Relaxed structures: ScVO4

In ScVO4, one V atom in 6 was replaced by Nb, Ta or W. All runs used one cell of 36 atoms, in which the atoms and the lattice relaxed.

Nb substituting for V in ScVO4 (I41/amd), 1 in 6, relaxed in r2SCAN:
{"group": "I-4m2", "cell": {"a": 6.794, "c": 18.612}, "sites": [["Nb", "2a", 0, 0, 0], ["O", "8i", 0, 0.1921, 0.3918], ["O", "8i", 0, 0.1928, 0.7259], ["O", "8i", 0, 0.2024, 0.0648], ["O", "8i", 0, 0.3061, 0.5253], ["O", "8i", 0, 0.3066, 0.1924], ["O", "8i", 0, 0.3066, 0.8578], ["Sc", "2b", 0, 0, 0.5], ["Sc", "2d", 0, 0.5, 0.75], ["Sc", "4e", 0, 0, 0.1696], ["Sc", "4f", 0, 0.5, 0.0879], ["V", "2c", 0, 0.5, 0.25], ["V", "4e", 0, 0, 0.3333], ["V", "4f", 0, 0.5, 0.5835]]}

Nb substituting for V in ScVO4 (I41/amd), 1 in 6, relaxed in PBEsol:
{"group": "I-4m2", "cell": {"a": 6.783, "c": 18.477}, "sites": [["Nb", "2a", 0, 0, 0], ["O", "8i", 0, 0.1926, 0.3922], ["O", "8i", 0, 0.1933, 0.7261], ["O", "8i", 0, 0.2028, 0.0651], ["O", "8i", 0, 0.3055, 0.525], ["O", "8i", 0, 0.306, 0.1921], ["O", "8i", 0, 0.306, 0.8575], ["Sc", "2b", 0, 0, 0.5], ["Sc", "2d", 0, 0.5, 0.75], ["Sc", "4e", 0, 0, 0.1697], ["Sc", "4f", 0, 0.5, 0.0879], ["V", "2c", 0, 0.5, 0.25], ["V", "4e", 0, 0, 0.3333], ["V", "4f", 0, 0.5, 0.5835]]}

Ta substituting for V in ScVO4 (I41/amd), 1 in 6, relaxed in r2SCAN:
{"group": "I-4m2", "cell": {"a": 6.794, "c": 18.621}, "sites": [["O", "8i", 0, 0.192, 0.3918], ["O", "8i", 0, 0.1927, 0.7259], ["O", "8i", 0, 0.2034, 0.0645], ["O", "8i", 0, 0.3059, 0.5255], ["O", "8i", 0, 0.3065, 0.8578], ["O", "8i", 0, 0.3066, 0.1924], ["Sc", "2b", 0, 0, 0.5], ["Sc", "2d", 0, 0.5, 0.75], ["Sc", "4e", 0, 0, 0.1699], ["Sc", "4f", 0, 0.5, 0.0881], ["Ta", "2a", 0, 0, 0], ["V", "2c", 0, 0.5, 0.25], ["V", "4e", 0, 0, 0.3333], ["V", "4f", 0, 0.5, 0.5836]]}

Ta substituting for V in ScVO4 (I41/amd), 1 in 6, relaxed in PBEsol:
{"group": "I-4m2", "cell": {"a": 6.784, "c": 18.492}, "sites": [["O", "8i", 0, 0.1926, 0.3921], ["O", "8i", 0, 0.1933, 0.7261], ["O", "8i", 0, 0.2039, 0.0649], ["O", "8i", 0, 0.3053, 0.5252], ["O", "8i", 0, 0.3059, 0.8574], ["O", "8i", 0, 0.306, 0.1922], ["Sc", "2b", 0, 0, 0.5], ["Sc", "2d", 0, 0.5, 0.75], ["Sc", "4e", 0, 0, 0.17], ["Sc", "4f", 0, 0.5, 0.0881], ["Ta", "2a", 0, 0, 0], ["V", "2c", 0, 0.5, 0.25], ["V", "4e", 0, 0, 0.3334], ["V", "4f", 0, 0.5, 0.5836]]}

W substituting for V in ScVO4 (I41/amd), 1 in 6, relaxed in r2SCAN:
{"group": "I-4m2", "cell": {"a": 6.791, "c": 18.626}, "sites": [["O", "8i", 0, 0.1915, 0.9402], ["O", "8i", 0, 0.1931, 0.2755], ["O", "8i", 0, 0.1966, 0.6075], ["O", "8i", 0, 0.2982, 0.8097], ["O", "8i", 0, 0.3065, 0.1438], ["O", "8i", 0, 0.3085, 0.4753], ["Sc", "2b", 0, 0, 0.5], ["Sc", "2c", 0, 0.5, 0.25], ["Sc", "4e", 0, 0, 0.1628], ["Sc", "4f", 0, 0.5, 0.573], ["V", "2a", 0, 0, 0], ["V", "4e", 0, 0, 0.3343], ["V", "4f", 0, 0.5, 0.0854], ["W", "2d", 0, 0.5, 0.75]]}

W substituting for V in ScVO4 (I41/amd), 1 in 6, relaxed in PBEsol:
{"group": "I-4m2", "cell": {"a": 6.78, "c": 18.492}, "sites": [["O", "8i", 0, 0.1921, 0.7256], ["O", "8i", 0, 0.194, 0.394], ["O", "8i", 0, 0.2024, 0.0603], ["O", "8i", 0, 0.3029, 0.8572], ["O", "8i", 0, 0.3063, 0.5252], ["O", "8i", 0, 0.308, 0.19], ["Sc", "2b", 0, 0, 0.5], ["Sc", "2d", 0, 0.5, 0.75], ["Sc", "4e", 0, 0, 0.1767], ["Sc", "4f", 0, 0.5, 0.0871], ["V", "2c", 0, 0.5, 0.25], ["V", "4e", 0, 0, 0.3354], ["V", "4f", 0, 0.5, 0.5843], ["W", "2a", 0, 0, 0]]}
